Relaxed structures from a DFT study of Cl on As's site in AlAs (F-43m)

They can include metastable forms, forms that only their symmetry keeps from distorting, and reference structures, such as a clean host or a free molecule. Many lattices were held, and may come from another functional.

A supercell with the defect (108 Al, 107 As and 1 Cl atoms, charge +2), relaxed in r2SCAN:
216
Lattice="0 17.0306 0 -17.0306 0 0 0 0 17.0306" pbc="T T T"
Al -11.315 0.005 0.001
Al -2.878 2.834 0.004
Al -17.025 5.716 0.002
Al -5.681 5.681 -0.001
Al -2.842 8.52 -0.001
Al -11.349 11.35 -0.002
Al -14.196 14.153 0.003
Al -8.511 14.188 -0.002
Cl -15.59 1.433 1.399
As -9.915 1.42 1.419
As -4.279 1.419 1.42
As -12.769 4.262 1.447
As -7.096 4.262 1.419
As -1.428 4.267 1.388
As -15.611 7.116 1.419
As -9.935 7.095 1.422
As -4.259 7.097 1.415
As -12.769 9.935 1.419
As -7.097 9.934 1.419
As -1.423 9.934 1.419
As -15.612 12.752 1.419
As -9.933 12.772 1.415
As -4.258 12.772 1.423
As -12.764 15.603 1.388
As -7.097 15.607 1.419
As -1.425 15.605 1.45
Al -2.878 0.003 2.835
Al -11.315 2.837 2.834
Al -5.69 2.845 2.845
Al -14.194 5.716 2.834
Al -8.511 5.681 2.839
Al -11.349 8.519 2.839
Al -5.679 8.517 2.841
Al -0.006 8.527 2.844
Al -14.186 11.341 2.844
Al -2.843 11.349 2.839
Al -8.514 11.352 2.84
Al -17.027 14.153 2.835
Al -11.338 14.177 2.85
Al -5.681 14.188 2.839
Al -8.503 17.025 2.844
Al -2.855 5.693 2.85
Al -0.159 3 2.997
Al -14.035 16.877 2.991
As -12.764 1.45 4.266
As -7.096 1.419 4.262
As -1.426 1.388 4.265
As -15.581 4.267 4.267
As -9.931 4.262 4.261
As -4.26 4.257 4.257
As -12.769 7.1 4.261
As -7.096 7.097 4.259
As -1.419 7.098 4.257
As -15.612 9.934 4.262
As -9.934 9.935 4.258
As -4.259 9.934 4.259
As -12.774 12.771 4.257
As -7.097 12.772 4.259
As -1.423 12.769 4.262
As -15.642 15.606 4.263
As -9.933 15.612 4.257
As -4.262 15.607 4.262
Al -17.027 0.004 5.717
Al -5.681 -0.001 5.681
Al -14.196 2.835 5.717
Al -8.511 2.84 5.681
Al -2.854 2.851 5.692
Al -11.35 5.681 5.68
Al -5.68 5.682 5.682
Al -0.012 5.693 5.693
Al -14.191 8.52 5.68
Al -8.514 8.517 5.679
Al -2.843 8.518 5.682
Al -0.001 11.349 5.681
Al -11.349 11.351 5.681
Al -5.678 11.352 5.679
Al -14.18 14.178 5.691
Al -8.512 14.188 5.681
Al -2.842 14.188 5.681
Al -11.338 17.019 5.692
As -15.612 1.419 7.117
As -9.934 1.423 7.097
As -4.259 1.415 7.097
As -12.769 4.261 7.1
As -7.096 4.258 7.097
As -1.419 4.257 7.098
As -15.607 7.098 7.098
As -9.934 7.096 7.097
As -4.259 7.097 7.097
As -12.772 9.935 7.097
As -7.096 9.934 7.097
As -1.42 9.934 7.097
As -15.616 12.773 7.096
As -9.934 12.772 7.097
As -4.259 12.772 7.097
As -12.774 15.612 7.098
As -7.097 15.61 7.097
As -1.423 15.607 7.1
Al -2.842 -0.001 8.52
Al -11.349 2.84 8.519
Al -5.679 2.841 8.517
Al -0.006 2.845 8.528
Al -14.191 5.681 8.519
Al -8.514 5.679 8.516
Al -2.843 5.682 8.518
Al -11.351 8.517 8.516
Al -5.678 8.517 8.517
Al -0.002 8.517 8.517
Al -14.189 11.352 8.516
Al -8.514 11.352 8.517
Al -2.841 11.352 8.517
Al -11.349 14.188 8.518
Al -5.678 14.19 8.517
Al -0.001 14.188 8.52
Al -14.186 17.025 8.528
Al -8.513 17.028 8.517
As -12.769 1.419 9.935
As -7.097 1.419 9.935
As -1.423 1.419 9.935
As -15.611 4.262 9.935
As -9.934 4.259 9.935
As -4.259 4.258 9.934
As -12.772 7.097 9.935
As -7.096 7.097 9.935
As -1.42 7.097 9.934
As -15.611 9.934 9.935
As -9.934 9.934 9.934
As -4.258 9.934 9.935
As -12.772 12.772 9.934
As -7.096 12.772 9.935
As -1.42 12.772 9.935
As -15.612 15.607 9.935
As -9.934 15.61 9.934
As -4.259 15.61 9.935
Al -11.349 0 11.35
Al -14.186 2.845 11.341
Al -2.842 2.84 11.349
Al 0 5.681 11.35
Al -14.191 14.188 11.349
Al -0.006 17.025 11.342
Al -8.514 2.841 11.353
Al -11.349 5.682 11.351
Al -5.678 5.679 11.352
Al -14.189 8.516 11.353
Al -8.513 8.517 11.352
Al -2.841 8.517 11.353
Al -11.351 11.352 11.352
Al -5.678 11.352 11.352
Al -0.002 11.352 11.352
Al -8.514 14.19 11.352
Al -2.843 14.188 11.351
Al -5.679 17.028 11.352
As -15.611 1.419 12.753
As -9.935 1.416 12.774
As -4.259 1.423 12.772
As -12.773 4.257 12.771
As -7.097 4.259 12.772
As -1.423 4.261 12.769
As -15.614 7.095 12.774
As -9.934 7.097 12.772
As -4.258 7.096 12.773
As -12.772 9.934 12.772
As -7.096 9.934 12.772
As -1.42 9.935 12.772
As -15.607 12.772 12.772
As -9.934 12.772 12.773
As -4.258 12.772 12.772
As -12.769 15.608 12.769
As -7.096 15.61 12.772
As -1.419 15.612 12.771
Al -14.194 0.004 14.153
Al -8.511 0 14.188
Al -17.026 2.837 14.153
Al -5.681 2.84 14.188
Al -11.341 2.85 14.179
Al -14.18 5.689 14.18
Al -8.512 5.682 14.187
Al -2.841 5.68 14.189
Al -11.349 8.518 14.187
Al -5.678 8.517 14.19
Al 0 8.519 14.188
Al -14.191 11.349 14.188
Al -8.514 11.353 14.189
Al -2.843 11.351 14.187
Al -11.35 14.189 14.188
Al -5.68 14.188 14.187
Al -0.012 14.176 14.176
Al -2.854 17.019 14.177
As -12.768 1.391 15.606
As -7.096 1.419 15.607
As -1.427 1.45 15.603
As -15.639 4.261 15.607
As -9.933 4.257 15.612
As -4.261 4.261 15.608
As -12.773 7.098 15.612
As -7.097 7.097 15.61
As -1.422 7.1 15.608
As -15.611 9.934 15.607
As -9.934 9.934 15.61
As -4.258 9.935 15.611
As -12.769 12.769 15.607
As -7.096 12.772 15.611
As -1.419 12.771 15.612
As -15.581 15.603 15.602
As -9.931 15.608 15.607
As -4.26 15.612 15.612
Al -14.06 2.969 16.899
Al -0.153 16.876 16.873
Al -8.503 2.845 17.024
Al -11.341 5.689 17.018
Al -14.185 8.528 17.024
Al -8.514 8.516 17.028
Al -0.006 11.341 17.024
Al -5.678 11.352 17.028
Al -2.853 14.178 17.019
Al -5.69 17.024 17.024

A supercell with the defect (32 Al, 31 As and 1 Cl atoms, charge +2), relaxed in HSE06 with r2SCAN's correction to the forces for the k-mesh:
64
Lattice="0 11.3524 0 -11.3524 0 0 0 0 11.3524" pbc="T T T"
Al -5.649 0.001 -0.001
Al -2.864 2.838 0
Al -11.351 5.703 -0.001
Al -8.514 8.488 -0.001
Cl -9.93 1.414 1.412
As -4.258 1.419 1.419
As -7.09 4.262 1.448
As -1.428 4.265 1.389
As -9.934 7.095 1.419
As -4.258 7.095 1.419
As -7.088 9.925 1.39
As -1.425 9.927 1.448
Al -2.864 0.001 2.836
Al -5.65 2.838 2.837
Al -8.514 5.703 2.837
Al -2.846 5.685 2.848
Al -5.668 8.507 2.848
Al 0.001 8.489 2.837
Al -0.15 2.99 2.988
Al -8.369 11.208 2.981
As -7.089 1.448 4.264
As -1.427 1.389 4.265
As -9.904 4.265 4.266
As -4.257 4.259 4.26
As -7.093 7.095 4.26
As -1.422 7.095 4.26
As -9.963 9.927 4.264
As -4.258 9.931 4.26
Al -11.351 0.001 5.702
Al -8.514 2.838 5.702
Al -2.846 2.849 5.684
Al -5.672 5.68 5.68
Al -0.01 5.686 5.684
Al -8.504 8.507 5.683
Al -2.841 8.511 5.679
Al -5.668 11.343 5.683
As -9.934 1.419 7.096
As -4.258 1.419 7.096
As -7.093 4.259 7.097
As -1.422 4.259 7.095
As -9.933 7.095 7.096
As -4.257 7.095 7.096
As -7.093 9.93 7.095
As -1.422 9.931 7.096
Al -8.514 0 8.487
Al -5.669 2.848 8.507
Al 0.001 2.839 8.488
Al -8.504 5.683 8.507
Al -2.842 5.681 8.51
Al -5.672 8.511 8.51
Al -0.009 8.507 8.506
Al -2.845 11.343 8.506
As -7.089 1.389 9.927
As -1.426 1.448 9.927
As -9.963 4.262 9.928
As -4.258 4.259 9.931
As -7.093 7.094 9.931
As -1.422 7.095 9.931
As -9.904 9.926 9.926
As -4.257 9.93 9.931
Al -8.373 2.978 11.211
Al -0.141 11.21 11.208
Al -5.669 5.683 11.342
Al -2.845 8.508 11.342

A supercell with the defect (32 Al, 31 As and 1 Cl atoms, charge +2), relaxed in PBEsol with r2SCAN's correction to the forces for the k-mesh:
64
Lattice="0 11.3638 0 -11.3638 0 0 0 0 11.3638" pbc="T T T"
Al -2.868 2.841 -0.001
Al -8.522 8.496 -0.001
Cl -9.935 1.427 1.41
As -4.262 1.42 1.421
As -1.427 4.268 1.388
As -9.944 7.102 1.421
As -4.262 7.102 1.421
As -7.096 9.937 1.388
As -7.098 4.266 1.452
As -1.427 9.937 1.454
Al -2.869 0 2.841
Al -5.654 2.843 2.84
Al -8.521 5.71 2.84
Al -2.846 5.688 2.85
Al -5.676 8.517 2.85
Al 0 8.495 2.841
Al -0.138 2.981 2.979
Al -8.384 11.227 2.978
As -1.427 1.387 4.268
As -7.095 1.453 4.268
As -9.911 4.268 4.268
As -4.261 4.264 4.265
As -7.1 7.103 4.265
As -1.425 7.1 4.266
As -9.977 9.937 4.268
As -4.264 9.939 4.266
Al 0 0 5.71
Al -8.522 2.842 5.709
Al -2.846 2.851 5.687
Al -5.677 5.686 5.685
Al -0.009 5.688 5.687
Al -8.512 8.518 5.687
Al -2.845 8.519 5.686
Al -5.676 11.355 5.687
As -9.944 1.42 7.103
As -4.262 1.42 7.103
As -7.1 4.264 7.104
As -1.424 4.264 7.101
As -9.943 7.102 7.103
As -4.262 7.102 7.103
As -7.1 9.94 7.101
As -1.425 9.939 7.105
Al -8.521 0.001 8.495
Al -11.362 2.843 8.495
Al -5.677 2.852 8.518
Al -8.512 5.687 8.518
Al -2.844 5.686 8.518
Al -5.677 8.519 8.518
Al -0.009 8.517 8.517
Al -2.846 11.355 8.517
As -7.098 1.389 9.939
As -1.427 1.453 9.936
As -9.974 4.266 9.939
As -4.263 4.264 9.941
As -7.1 7.101 9.941
As -1.424 7.103 9.941
As -9.911 9.937 9.936
As -4.26 9.94 9.941
Al -8.396 2.967 11.237
Al -0.137 11.227 11.224
Al -5.654 0.001 11.362
Al -11.363 5.71 11.362
Al -5.677 5.687 11.353
Al -2.846 8.518 11.353
